Relaxed structures: RbAgZnSe2

In RbAgZnSe2, a fraction x of the Ag atoms was replaced by Cu. Every composition used one cell of 10 atoms with 2 of these sites, and the atoms and the lattice relaxed.

RbAgZnSe2 (Cmme), relaxed in PBEsol (our DFT code):
{"group": "Cmme", "cell": {"a": 5.96, "b": 13.728, "c": 6.582}, "sites": [["Ag", "4c", 0, 0, 0], ["Rb", "4g", 0, 0.25, 0.7471], ["Se", "8m", 0, 0.1081, 0.2984], ["Zn", "4b", 0.25, 0, 0.5]]}

RbAgZnSe2 (Cmme), relaxed in r2SCAN (our DFT code):
{"group": "Cmme", "cell": {"a": 6.033, "b": 13.983, "c": 6.639}, "sites": [["Ag", "4c", 0, 0, 0], ["Rb", "4g", 0, 0.25, 0.7473], ["Se", "8m", 0, 0.1062, 0.3003], ["Zn", "4b", 0.25, 0, 0.5]]}

RbAgZnSe2 (Cmme), relaxed in HISS (our DFT code):
{"group": "Cmme", "cell": {"a": 6.098, "b": 14.039, "c": 6.684}, "sites": [["Ag", "4c", 0, 0, 0], ["Rb", "4g", 0, 0.25, 0.7358], ["Se", "8m", 0, 0.1038, 0.3012], ["Zn", "4b", 0.25, 0, 0.5]]}

RbAgZnSe2 (Cmme), relaxed in LDA (CP2K):
{"group": "Cmme", "cell": {"a": 5.857, "b": 13.439, "c": 6.542}, "sites": [["Ag", "4c", 0, 0, 0], ["Rb", "4g", 0, 0.25, 0.7516], ["Se", "8m", 0, 0.1107, 0.2986], ["Zn", "4b", 0.25, 0, 0.5]]}

Rb2CuAgZn2Se4 (C2/m), relaxed in PBEsol (our DFT code):
{"group": "C2/m", "cell": {"a": 13.721, "b": 5.964, "c": 6.324, "beta": 91.23}, "sites": [["Ag", "2a", 0, 0, 0], ["Cu", "2b", 0, 0.5, 0], ["Rb", "4i", 0.2481, 0.5, 0.7562], ["Se", "4i", 0.1029, 0.5, 0.282], ["Se", "4i", 0.1131, 0, 0.7021], ["Zn", "4h", 0, 0.2491, 0.5]]}

Rb2CuAgZn2Se4 (C2/m), relaxed in HISS (our DFT code):
{"group": "C2/m", "cell": {"a": 13.997, "b": 6.115, "c": 6.418, "beta": 91.38}, "sites": [["Ag", "2a", 0, 0, 0], ["Cu", "2b", 0, 0.5, 0], ["Rb", "4i", 0.2476, 0.5, 0.7484], ["Se", "4i", 0.0987, 0.5, 0.2861], ["Se", "4i", 0.1091, 0, 0.6994], ["Zn", "4h", 0, 0.249, 0.5]]}

Rb2CuAgZn2Se4 (C2/m), relaxed in LDA (CP2K):
{"group": "C2/m", "cell": {"a": 13.46, "b": 5.849, "c": 6.297, "beta": 91.11}, "sites": [["Ag", "2a", 0, 0, 0], ["Cu", "2b", 0, 0.5, 0], ["Rb", "4i", 0.2486, 0.5, 0.7585], ["Se", "4i", 0.1053, 0.5, 0.2817], ["Se", "4i", 0.1154, 0, 0.7015], ["Zn", "4h", 0, 0.2496, 0.5]]}

RbCuZnSe2 (Cmme), relaxed in PBEsol (our DFT code):
{"group": "Cmme", "cell": {"a": 6.002, "b": 13.684, "c": 6.085}, "sites": [["Cu", "4c", 0, 0, 0], ["Rb", "4g", 0, 0.25, 0.7596], ["Se", "8m", 0, 0.1074, 0.2808], ["Zn", "4b", 0.25, 0, 0.5]]}

RbCuZnSe2 (Cmme), relaxed in r2SCAN (our DFT code):
{"group": "Cmme", "cell": {"a": 6.106, "b": 13.897, "c": 6.125}, "sites": [["Cu", "4c", 0, 0, 0], ["Rb", "4g", 0, 0.25, 0.761], ["Se", "8m", 0, 0.1052, 0.2822], ["Zn", "4b", 0.25, 0, 0.5]]}

RbCuZnSe2 (Cmme), relaxed in HISS (our DFT code):
{"group": "Cmme", "cell": {"a": 6.161, "b": 13.931, "c": 6.171}, "sites": [["Cu", "4c", 0, 0, 0], ["Rb", "4g", 0, 0.25, 0.7561], ["Se", "8m", 0, 0.1035, 0.2848], ["Zn", "4b", 0.25, 0, 0.5]]}

RbCuZnSe2 (Cmme), relaxed in LDA (CP2K):
{"group": "Cmme", "cell": {"a": 5.892, "b": 13.445, "c": 6.052}, "sites": [["Cu", "4c", 0, 0, 0], ["Rb", "4g", 0, 0.25, 0.7601], ["Se", "8m", 0, 0.1096, 0.281], ["Zn", "4b", 0.25, 0, 0.5]]}
